Relaxed structures: Zr3GeO8

In Zr3GeO8, one Zr atom in 6 (8-fold site) was replaced by Mg, Mn or Sn. All runs used one cell of 24 atoms, in which the atoms and the lattice relaxed.

Mg substituting for Zr (8-fold site) in Zr3GeO8 (I-42m), 1 in 6, spin-polarized, relaxed in r2SCAN (VASP):
{"group": "Amm2", "cell": {"a": 7.158, "b": 7.16, "c": 10.283}, "sites": [["Ge", "2a", 0, 0, 0.4975], ["Ge", "2b", 0.5, 0, 0.0024], ["Mg", "2a", 0, 0, 0.9992], ["O", "4c", 0.2017, 0, 0.8429], ["O", "4c", 0.2118, 0, 0.5892], ["O", "4c", 0.2919, 0, 0.0952], ["O", "4c", 0.3062, 0, 0.341], ["O", "4d", 0, 0.2045, 0.1543], ["O", "4d", 0, 0.2051, 0.4015], ["O", "4e", 0.5, 0.1924, 0.662], ["O", "4e", 0.5, 0.2139, 0.9139], ["Zr", "2b", 0.5, 0, 0.5013], ["Zr", "8f", 0.2451, 0.2497, 0.7499]]}

Mg substituting for Zr (8-fold site) in Zr3GeO8 (I-42m), 1 in 6, spin-polarized, relaxed in PBEsol (VASP):
{"group": "Amm2", "cell": {"a": 7.142, "b": 7.124, "c": 10.244}, "sites": [["Ge", "2a", 0, 0, 0.4973], ["Ge", "2b", 0.5, 0, 0.0032], ["Mg", "2a", 0, 0, 0.9982], ["O", "4c", 0.2043, 0, 0.843], ["O", "4c", 0.2133, 0, 0.5894], ["O", "4c", 0.2916, 0, 0.0974], ["O", "4c", 0.305, 0, 0.342], ["O", "4d", 0, 0.206, 0.3998], ["O", "4d", 0, 0.2069, 0.1526], ["O", "4e", 0.5, 0.1927, 0.6621], ["O", "4e", 0.5, 0.2155, 0.9141], ["Zr", "2b", 0.5, 0, 0.5011], ["Zr", "8f", 0.244, 0.2493, 0.7499]]}

Mn substituting for Zr (8-fold site) in Zr3GeO8 (I-42m), 1 in 6, spin-polarized, relaxed in r2SCAN (VASP):
{"group": "Amm2", "cell": {"a": 7.083, "b": 7.04, "c": 10.439}, "sites": [["Ge", "2a", 0, 0, 0.5082], ["Ge", "2b", 0.5, 0, 0.004], ["Mn", "2a", 0, 0, 0.9688], ["O", "4c", 0.1837, 0, 0.8441], ["O", "4c", 0.2169, 0, 0.5926], ["O", "4c", 0.28, 0, 0.0897], ["O", "4c", 0.2996, 0, 0.3433], ["O", "4d", 0, 0.2052, 0.1629], ["O", "4d", 0, 0.219, 0.4158], ["O", "4e", 0.5, 0.1996, 0.6576], ["O", "4e", 0.5, 0.2108, 0.9095], ["Zr", "2b", 0.5, 0, 0.5001], ["Zr", "8f", 0.2478, 0.2452, 0.247]]}

Mn substituting for Zr (8-fold site) in Zr3GeO8 (I-42m), 1 in 6, spin-polarized, relaxed in PBEsol (VASP):
{"group": "Amm2", "cell": {"a": 7.06, "b": 7.014, "c": 10.365}, "sites": [["Ge", "2a", 0, 0, 0.5083], ["Ge", "2b", 0.5, 0, 0.0047], ["Mn", "2a", 0, 0, 0.9694], ["O", "4c", 0.1841, 0, 0.8452], ["O", "4c", 0.2181, 0, 0.5939], ["O", "4c", 0.2782, 0, 0.0908], ["O", "4c", 0.2985, 0, 0.3445], ["O", "4d", 0, 0.2058, 0.1606], ["O", "4d", 0, 0.2198, 0.4139], ["O", "4e", 0.5, 0.2013, 0.6568], ["O", "4e", 0.5, 0.2114, 0.9083], ["Zr", "2b", 0.5, 0, 0.5001], ["Zr", "8f", 0.2475, 0.2454, 0.2473]]}

Sn substituting for Zr (8-fold site) in Zr3GeO8 (I-42m), 1 in 6, relaxed in r2SCAN (VASP):
{"group": "Amm2", "cell": {"a": 7.094, "b": 7.094, "c": 10.475}, "sites": [["Ge", "2a", 0, 0, 0.4997], ["Ge", "2b", 0.5, 0, 0.0002], ["O", "4c", 0.1943, 0, 0.8413], ["O", "4c", 0.2134, 0, 0.5891], ["O", "4c", 0.2858, 0, 0.0899], ["O", "4c", 0.304, 0, 0.3404], ["O", "4d", 0, 0.1944, 0.1581], ["O", "4d", 0, 0.2138, 0.4095], ["O", "4e", 0.5, 0.1959, 0.6603], ["O", "4e", 0.5, 0.2138, 0.9114], ["Sn", "2a", 0, 0, 0.9996], ["Zr", "2b", 0.5, 0, 0.5004], ["Zr", "8f", 0.2495, 0.2496, 0.25]]}

Sn substituting for Zr (8-fold site) in Zr3GeO8 (I-42m), 1 in 6, relaxed in PBEsol (VASP):
{"group": "Amm2", "cell": {"a": 7.075, "b": 7.075, "c": 10.435}, "sites": [["Ge", "2a", 0, 0, 0.4998], ["Ge", "2b", 0.5, 0, 0.0001], ["O", "4c", 0.1961, 0, 0.8415], ["O", "4c", 0.2145, 0, 0.5899], ["O", "4c", 0.2854, 0, 0.0915], ["O", "4c", 0.3036, 0, 0.3411], ["O", "4d", 0, 0.1959, 0.158], ["O", "4d", 0, 0.2143, 0.4081], ["O", "4e", 0.5, 0.1966, 0.6595], ["O", "4e", 0.5, 0.2149, 0.9105], ["Sn", "2a", 0, 0, 0.9996], ["Zr", "2b", 0.5, 0, 0.5004], ["Zr", "8f", 0.2499, 0.2494, 0.25]]}
